Relaxed structures: MgTi2Rh3

One point defect at a time was put into MgTi2Rh3: Ti vacancy; Rh-on-Ti antisite; Rh vacancy (next to 4 Mg, 6 Rh and 4 Ti). The perfect cell has 24 atoms. Its lattice was held, and the atoms relaxed.

MgTi2Rh3 (P4/mmm), relaxed in PBEsol (our DFT code):
{"group": "P4/mmm", "cell": {"a": 3.09, "c": 9.163}, "sites": [["Mg", "1a", 0, 0, 0], ["Rh", "1d", 0.5, 0.5, 0.5], ["Rh", "2h", 0.5, 0.5, 0.1816], ["Ti", "2g", 0, 0, 0.3311]]}

MgTi2Rh3 (P4/mmm), relaxed in SG4 (VASP):
{"group": "P4/mmm", "cell": {"a": 3.09, "c": 9.161}, "sites": [["Mg", "1a", 0, 0, 0], ["Rh", "1d", 0.5, 0.5, 0.5], ["Rh", "2h", 0.5, 0.5, 0.1812], ["Ti", "2g", 0, 0, 0.3311]]}

A neutral Ti vacancy in MgTi2Rh3 (P4/mmm), 24-atom cell, relaxed in r2SCAN (our DFT code):
{"group": "I4mm", "cell": {"a": 6.219, "c": 18.404}, "sites": [["Mg", "2a", 0, 0, 0.0038], ["Mg", "2a", 0, 0, 0.5009], ["Mg", "4b", 0, 0.5, 0.0008], ["Rh", "8c", 0.249, 0.249, 0.7505], ["Rh", "8c", 0.2491, 0.2491, 0.5921], ["Rh", "8c", 0.2499, 0.2499, 0.4095], ["Ti", "2a", 0, 0, 0.3304], ["Ti", "2a", 0, 0, 0.6607], ["Ti", "2a", 0, 0, 0.8315], ["Ti", "4b", 0, 0.5, 0.1643], ["Ti", "4b", 0, 0.5, 0.3341]]}

A neutral Ti vacancy in MgTi2Rh3 (P4/mmm), 24-atom cell, relaxed in PBEsol (our DFT code):
{"group": "I4mm", "cell": {"a": 6.179, "c": 18.326}, "sites": [["Mg", "2a", 0, 0, 0.0034], ["Mg", "2a", 0, 0, 0.5012], ["Mg", "4b", 0, 0.5, 0.0008], ["Rh", "8c", 0.2498, 0.2498, 0.0927], ["Rh", "8c", 0.2499, 0.2499, 0.7503], ["Rh", "8c", 0.25, 0.25, 0.9092], ["Ti", "2a", 0, 0, 0.3305], ["Ti", "2a", 0, 0, 0.6611], ["Ti", "2a", 0, 0, 0.8311], ["Ti", "4b", 0, 0.5, 0.1647], ["Ti", "4b", 0, 0.5, 0.3338]]}

A neutral Ti vacancy in MgTi2Rh3 (P4/mmm), 24-atom cell, relaxed in SG4 (VASP):
{"group": "I4mm", "cell": {"a": 6.18, "c": 18.322}, "sites": [["Mg", "2a", 0, 0, 0.0031], ["Mg", "2a", 0, 0, 0.5014], ["Mg", "4b", 0, 0.5, 0.0009], ["Rh", "8c", 0.2494, 0.2494, 0.0925], ["Rh", "8c", 0.2498, 0.2498, 0.2502], ["Rh", "8c", 0.25, 0.25, 0.9094], ["Ti", "2a", 0, 0, 0.3307], ["Ti", "2a", 0, 0, 0.6612], ["Ti", "2a", 0, 0, 0.8311], ["Ti", "4b", 0, 0.5, 0.1647], ["Ti", "4b", 0, 0.5, 0.3337]]}

A neutral Rh-on-Ti antisite in MgTi2Rh3 (P4/mmm), 24-atom cell, relaxed in r2SCAN (our DFT code):
{"group": "I4mm", "cell": {"a": 6.219, "c": 18.404}, "sites": [["Mg", "2a", 0, 0, 0.0047], ["Mg", "2a", 0, 0, 0.4973], ["Mg", "4b", 0, 0.5, 0.0004], ["Rh", "2a", 0, 0, 0.1784], ["Rh", "8c", 0.2328, 0.2328, 0.7513], ["Rh", "8c", 0.2464, 0.2464, 0.5893], ["Rh", "8c", 0.2478, 0.2478, 0.4098], ["Ti", "2a", 0, 0, 0.3158], ["Ti", "2a", 0, 0, 0.6598], ["Ti", "2a", 0, 0, 0.8401], ["Ti", "4b", 0, 0.5, 0.1662], ["Ti", "4b", 0, 0.5, 0.3345]]}

A neutral Rh-on-Ti antisite in MgTi2Rh3 (P4/mmm), 24-atom cell, relaxed in PBEsol (our DFT code):
{"group": "I4mm", "cell": {"a": 6.179, "c": 18.326}, "sites": [["Mg", "2a", 0, 0, 0.0043], ["Mg", "2a", 0, 0, 0.4976], ["Mg", "4b", 0, 0.5, 0.0003], ["Rh", "2a", 0, 0, 0.1782], ["Rh", "8c", 0.233, 0.233, 0.7512], ["Rh", "8c", 0.2469, 0.2469, 0.5896], ["Rh", "8c", 0.2475, 0.2475, 0.4095], ["Ti", "2a", 0, 0, 0.3168], ["Ti", "2a", 0, 0, 0.66], ["Ti", "2a", 0, 0, 0.8403], ["Ti", "4b", 0, 0.5, 0.1665], ["Ti", "4b", 0, 0.5, 0.334]]}

A neutral Rh-on-Ti antisite in MgTi2Rh3 (P4/mmm), 24-atom cell, relaxed in SG4 (VASP):
{"group": "I4mm", "cell": {"a": 6.18, "c": 18.322}, "sites": [["Mg", "2a", 0, 0, 0.0042], ["Mg", "2a", 0, 0, 0.4977], ["Mg", "4b", 0, 0.5, 0.0002], ["Rh", "2a", 0, 0, 0.1779], ["Rh", "8c", 0.2334, 0.2334, 0.7511], ["Rh", "8c", 0.2471, 0.2471, 0.5895], ["Rh", "8c", 0.2475, 0.2475, 0.4097], ["Ti", "2a", 0, 0, 0.3174], ["Ti", "2a", 0, 0, 0.6602], ["Ti", "2a", 0, 0, 0.8402], ["Ti", "4b", 0, 0.5, 0.1665], ["Ti", "4b", 0, 0.5, 0.334]]}

A neutral Rh vacancy (next to 4 Mg, 6 Rh and 4 Ti) in MgTi2Rh3 (P4/mmm), 24-atom cell, relaxed in r2SCAN (our DFT code):
{"group": "I4mm", "cell": {"a": 6.219, "c": 18.404}, "sites": [["Mg", "8c", 0.2434, 0.2434, 0.2516], ["Rh", "2a", 0, 0, 0.1516], ["Rh", "2a", 0, 0, 0.4972], ["Rh", "2a", 0, 0, 0.6601], ["Rh", "2a", 0, 0, 0.8385], ["Rh", "2a", 0, 0, 0.9927], ["Rh", "4b", 0, 0.5, 0.0032], ["Rh", "4b", 0, 0.5, 0.1623], ["Rh", "4b", 0, 0.5, 0.3427], ["Ti", "8c", 0.2456, 0.2456, 0.4139], ["Ti", "8c", 0.2497, 0.2497, 0.5852]]}

A neutral Rh vacancy (next to 4 Mg, 6 Rh and 4 Ti) in MgTi2Rh3 (P4/mmm), 24-atom cell, relaxed in PBEsol (our DFT code):
{"group": "I4mm", "cell": {"a": 6.179, "c": 18.326}, "sites": [["Mg", "8c", 0.2428, 0.2428, 0.2517], ["Rh", "2a", 0, 0, 0.1518], ["Rh", "2a", 0, 0, 0.4983], ["Rh", "2a", 0, 0, 0.6606], ["Rh", "2a", 0, 0, 0.8387], ["Rh", "2a", 0, 0, 0.9926], ["Rh", "4b", 0, 0.5, 0.0027], ["Rh", "4b", 0, 0.5, 0.1619], ["Rh", "4b", 0, 0.5, 0.3426], ["Ti", "8c", 0.2455, 0.2455, 0.4144], ["Ti", "8c", 0.2496, 0.2496, 0.5847]]}

A neutral Rh vacancy (next to 4 Mg, 6 Rh and 4 Ti) in MgTi2Rh3 (P4/mmm), 24-atom cell, relaxed in SG4 (VASP):
{"group": "I4mm", "cell": {"a": 6.18, "c": 18.322}, "sites": [["Mg", "8c", 0.2422, 0.2422, 0.2517], ["Rh", "2a", 0, 0, 0.1518], ["Rh", "2a", 0, 0, 0.4989], ["Rh", "2a", 0, 0, 0.6611], ["Rh", "2a", 0, 0, 0.8386], ["Rh", "2a", 0, 0, 0.9929], ["Rh", "4b", 0, 0.5, 0.0024], ["Rh", "4b", 0, 0.5, 0.162], ["Rh", "4b", 0, 0.5, 0.3423], ["Ti", "8c", 0.2452, 0.2452, 0.4142], ["Ti", "8c", 0.2495, 0.2495, 0.5847]]}
